Magnetic moments of TmEuB12 (P4/mmm)

The starting structure is Materials Project mp-1225132.

Method
VASP relaxed the atoms and the lattice in PBE+U, with PBE PAW potentials (B, Eu, Tm_3), a 520 eV cutoff, Gaussian smearing of 0.1 eV, U = 6 eV on Eu f and 7×5×2 k-points along the computed cell's own vectors. The spins are collinear and spin–orbit coupling is left out, so no moment has an orbital part. An atom's moment is the part within a sphere round it, so the atoms' moments needn't add up to the cell's. In a test, a search of spin orders like the one below ended with antiparallel spins for three in four known antiferromagnets, and with parallel ones for seven in eight ferromagnets.

Computing times, on virtual CPUs of a shared server
Method | k-points | Work | Runs | Total CPU time
PBE+U (VASP) | 7×5×2 | 1 cell of 28 atoms, relaxed | 8 | 20 h
A total includes any relaxation, mostly from another method's geometry, and further runs for band edges, spin states, other properties or references, whose cells and meshes can differ.

The 4f electrons of Tm are frozen in the core, as in Tm³⁺, so no computed moment includes theirs. By Hund's rules the free ion has 7 μB, from spin and orbit together, and a crystal's field can lower that. The PBE+U formation energy is against the pure elements, each relaxed by the same method, and has no fitted corrections. In a test on known compounds, such values lay typically 0.05 eV per atom from measured enthalpies, and over 0.18 in one case of ten. It doesn't show whether the crystal is stable against other compounds.

Results
Property | Method and value
Net spin moment of the 28-atom cell, without the 4f electrons of Tm | PBE+U gives 0.00 μB
Formation energy | PBE+U gives −0.407 eV/atom
Volume | PBE+U gives 10.03 Å³ per atom

In PBE+U the state given has antiparallel spins that cancel, and no gap or one of under 0.1 eV. Its spins started with sizes of 7 μB on Eu. The cell was doubled to hold this order. The crystal was first relaxed from a start with parallel spins, and two other patterns of signs were then tried at that geometry. The lower lay 5 meV per atom of Eu below the first state, so it was relaxed in its turn and is the one given. The first had parallel spins, with a net moment of 13.97 μB for this cell. So small a difference leaves the true order open. The relaxation kept the symmetry of the atoms and their starting spins. Any distortions of under 0.02 Å were then averaged out.

Structure
The crystal is tetragonal (P4/mmm). Its 28-atom cell in fractional coordinates:
a, b, c = 4.123, 5.837, 11.673 Å; α, β, γ = 90°, 90°, 90°
B 0.2001 0 0.25
B 0.2001 0.5 0
B 0.5 0.1503 0.3248
B 0.5 0.6497 0.0752
B 0.5 0.1503 0.1752
B 0.5 0.6497 0.4248
B 0.5 0.8497 0.1752
B 0.5 0.3503 0.4248
B 0.5 0.8497 0.3248
B 0.5 0.3503 0.0752
B 0.7999 0 0.25
B 0.7999 0.5 0
B 0.2001 0 0.75
B 0.2001 0.5 0.5
B 0.5 0.1503 0.8248
B 0.5 0.6497 0.5752
B 0.5 0.1503 0.6752
B 0.5 0.6497 0.9248
B 0.5 0.8497 0.6752
B 0.5 0.3503 0.9248
B 0.5 0.8497 0.8248
B 0.5 0.3503 0.5752
B 0.7999 0 0.75
B 0.7999 0.5 0.5
Eu 0 0 0
Eu 0 0 0.5
Tm 0 0.5 0.25
Tm 0 0.5 0.75

Spin moments in μB, without the 4f electrons of Tm, in the same order of atoms:
PBE+U: 0.00 0.00 0.01 0.00 −0.01 0.00 −0.01 0.00 0.01 0.00 0.00 0.00 0.00 0.00 −0.01 0.00 0.01 0.00 0.01 0.00 −0.01 0.00 0.00 0.00 6.69 −6.69 0.00 0.00